Relaxed structures: LiMgBN2

In LiMgBN2, every Li atom was replaced by Na or K. Each began in the structure of LiMgBN2, and the atoms and the lattice relaxed within its symmetry.

LiMgBN2 (I-4m2), relaxed in PBEsol (VASP):
{"group": "I-4m2", "cell": {"a": 3.776, "c": 8.853}, "sites": [["B", "2d", 0, 0.5, 0.75], ["Li", "2a", 0, 0, 0], ["Mg", "2b", 0, 0, 0.5], ["N", "4f", 0, 0.5, 0.5983]]}

LiMgBN2 (I-4m2), relaxed in OFR2 (VASP):
{"group": "I-4m2", "cell": {"a": 3.763, "c": 8.863}, "sites": [["B", "2d", 0, 0.5, 0.75], ["Li", "2a", 0, 0, 0], ["Mg", "2b", 0, 0, 0.5], ["N", "4f", 0, 0.5, 0.5978]]}

NaMgBN2 (I-4m2), relaxed in PBEsol (VASP):
{"group": "I-4m2", "cell": {"a": 4.091, "c": 8.841}, "sites": [["B", "2d", 0, 0.5, 0.75], ["Mg", "2b", 0, 0, 0.5], ["N", "4f", 0, 0.5, 0.5977], ["Na", "2a", 0, 0, 0]]}

NaMgBN2 (I-4m2), relaxed in OFR2 (VASP):
{"group": "I-4m2", "cell": {"a": 4.078, "c": 8.834}, "sites": [["B", "2d", 0, 0.5, 0.75], ["Mg", "2b", 0, 0, 0.5], ["N", "4f", 0, 0.5, 0.5969], ["Na", "2a", 0, 0, 0]]}

KMgBN2 (I-4m2), unstable to distortion according to a learned potential, relaxed in PBEsol (VASP):
{"group": "I-4m2", "cell": {"a": 4.5, "c": 9.019}, "sites": [["B", "2d", 0, 0.5, 0.75], ["K", "2a", 0, 0, 0], ["Mg", "2b", 0, 0, 0.5], ["N", "4f", 0, 0.5, 0.6005]]}
